Relaxed structures: InGaSe2

In strained InGaSe2, one Ga atom in 8 was replaced by Zn, Ge or Cd. All runs used one cell of 32 atoms, in which the atoms and the lattice normal to the strained plane relaxed.

InGaSe2 (P-3m1), under -1.2% of biaxial strain in the (0001) plane, relaxed in PBE+D3(BJ) (VASP):
{"group": "P-3m1", "cell": {"a": 3.847, "c": 16.629}, "sites": [["Ga", "2d", "1/3", "2/3", 0.1654], ["In", "2d", "1/3", "2/3", 0.3228], ["Se", "2d", "1/3", "2/3", 0.5936], ["Se", "2d", "1/3", "2/3", 0.904]]}

Zn substituting for Ga in InGaSe2 (P-3m1), under -1.2% of biaxial strain in the (0001) plane, 1 in 8, spin-polarized, relaxed in PBE+D3(BJ) (VASP):
{"group": "P3m1", "cell": {"a": 7.693, "c": 16.31}, "sites": [["Ga", "1c", "2/3", "1/3", 0.8367], ["Ga", "3d", 0.0065, 0.5033, 0.1632], ["Ga", "3d", 0.1668, 0.3335, 0.837], ["In", "1a", 0, 0, 0.3181], ["In", "1c", "2/3", "1/3", 0.6757], ["In", "3d", 0.004, 0.502, 0.3241], ["In", "3d", 0.1668, 0.3337, 0.6763], ["Se", "1a", 0, 0, 0.5917], ["Se", "1a", 0, 0, 0.9069], ["Se", "1c", "2/3", "1/3", 0.0981], ["Se", "1c", "2/3", "1/3", 0.4066], ["Se", "3d", 0.0004, 0.5002, 0.5911], ["Se", "3d", 0.1649, 0.3298, 0.4089], ["Se", "3d", 0.1677, 0.3355, 0.0948], ["Se", "3d", 0.5001, 0.0003, 0.907], ["Zn", "1a", 0, 0, 0.1589]]}

Ge substituting for Ga in InGaSe2 (P-3m1), under -1.2% of biaxial strain in the (0001) plane, 1 in 8, spin-polarized, relaxed in PBE+D3(BJ) (VASP):
{"group": "P3m1", "cell": {"a": 7.693, "c": 16.604}, "sites": [["Ga", "1c", "2/3", "1/3", 0.8347], ["Ga", "3d", 0.1669, 0.3338, 0.8352], ["Ga", "3d", 0.5001, 0.0003, 0.1661], ["Ge", "1a", 0, 0, 0.1586], ["In", "1a", 0, 0, 0.3252], ["In", "1c", "2/3", "1/3", 0.6768], ["In", "3d", 0.0013, 0.5006, 0.3236], ["In", "3d", 0.1668, 0.3336, 0.6773], ["Se", "1a", 0, 0, 0.5937], ["Se", "1a", 0, 0, 0.9045], ["Se", "1c", "2/3", "1/3", 0.0963], ["Se", "1c", "2/3", "1/3", 0.4063], ["Se", "3d", 0.0006, 0.5003, 0.5932], ["Se", "3d", 0.1676, 0.3351, 0.4083], ["Se", "3d", 0.1727, 0.3454, 0.093], ["Se", "3d", 0.5002, 0.0004, 0.9046]]}

Cd substituting for Ga in InGaSe2 (P-3m1), under -1.2% of biaxial strain in the (0001) plane, 1 in 8, spin-polarized, relaxed in PBE+D3(BJ) (VASP):
{"group": "P3m1", "cell": {"a": 7.693, "c": 16.406}, "sites": [["Cd", "1a", 0, 0, 0.1693], ["Ga", "1c", "2/3", "1/3", 0.8359], ["Ga", "3d", 0.0115, 0.5057, 0.161], ["Ga", "3d", 0.1667, 0.3334, 0.8362], ["In", "1a", 0, 0, 0.3339], ["In", "1c", "2/3", "1/3", 0.676], ["In", "3d", 0.007, 0.5035, 0.3216], ["In", "3d", 0.1669, 0.3339, 0.6764], ["Se", "1a", 0, 0, 0.5924], ["Se", "1a", 0, 0, 0.9057], ["Se", "1c", "2/3", "1/3", 0.0999], ["Se", "1c", "2/3", "1/3", 0.4019], ["Se", "3d", 0.0001, 0.5, 0.5917], ["Se", "3d", 0.1707, 0.3413, 0.4125], ["Se", "3d", 0.172, 0.344, 0.0899], ["Se", "3d", 0.5002, 0.0005, 0.9057]]}
